Relaxed structures: ThCo2Sn2

Films of ThCo2Sn2 with (100) faces were cut to different thicknesses. Each has the bulk's composition, and bare surfaces. Indices refer to the conventional cell of the ordered crystal (P4/nmm). The in-plane lattice was held at the bulk's, and all atoms relaxed.

ThCo2Sn2 (P4/nmm), spin-polarized, relaxed in PBEsol:
{"group": "P4/nmm", "origin": 2, "cell": {"a": 4.387, "c": 9.891}, "sites": [["Co", "2a", 0.25, 0.75, 0], ["Co", "2c", 0.25, 0.25, 0.6274], ["Sn", "2b", 0.25, 0.75, 0.5], ["Sn", "2c", 0.25, 0.25, 0.8738], ["Th", "2c", 0.25, 0.25, 0.2351]]}

The (100) surface of ThCo2Sn2 (P4/nmm), 4.4 Å film, spin-polarized, relaxed in PBEsol:
10
Lattice="4.387 0 0 0 9.8912 0 0 0 15.1935" pbc="T T F"
Sn 2.193 5.104 5.805
Sn 0 8.309 6.41
Th 0 2.739 6.802
Co 0 5.723 7.015
Co 2.193 9.26 7.41
Co 0 0.631 7.784
Co 2.193 4.168 8.179
Th 2.193 7.152 8.392
Sn 2.193 1.583 8.784
Sn 0 4.787 9.388

The (100) surface of ThCo2Sn2 (P4/nmm), 6.6 Å film, spin-polarized, relaxed in PBEsol:
15
Lattice="4.387 0 0 0 9.8912 0 0 0 17.3869" pbc="T T F"
Sn 2.193 4.924 6.331
Sn 0 8.741 6.271
Co 0 6.238 6.57
Th 0 2.249 6.749
Co 2.193 9.781 6.732
Co 0 0.057 8.693
Sn 2.193 1.245 8.693
Co 2.193 3.654 8.693
Sn 0 4.966 8.693
Th 2.193 7.678 8.693
Th 0 2.249 10.638
Co 2.193 9.781 10.655
Co 0 6.238 10.817
Sn 2.193 4.924 11.056
Sn 0 8.741 11.116

The (100) surface of ThCo2Sn2 (P4/nmm), 8.8 Å film, spin-polarized, relaxed in PBEsol:
20
Lattice="4.387 0 0 0 9.8912 0 0 0 19.5804" pbc="T T F"
Sn 0 8.497 5.966
Sn 2.193 4.745 6.286
Co 0 6.05 6.57
Th 0 2.238 7.029
Co 2.193 9.528 6.961
Co 0 0.015 8.086
Th 2.193 7.453 8.252
Co 2.193 3.479 8.616
Sn 0 4.903 8.789
Sn 2.193 1.017 9.115
Sn 0 8.874 10.466
Sn 2.193 4.988 10.791
Co 0 6.412 10.965
Th 0 2.439 11.329
Co 2.193 9.877 11.495
Co 0 0.363 12.619
Th 2.193 7.653 12.551
Co 2.193 3.841 13.011
Sn 0 5.146 13.295
Sn 2.193 1.394 13.614
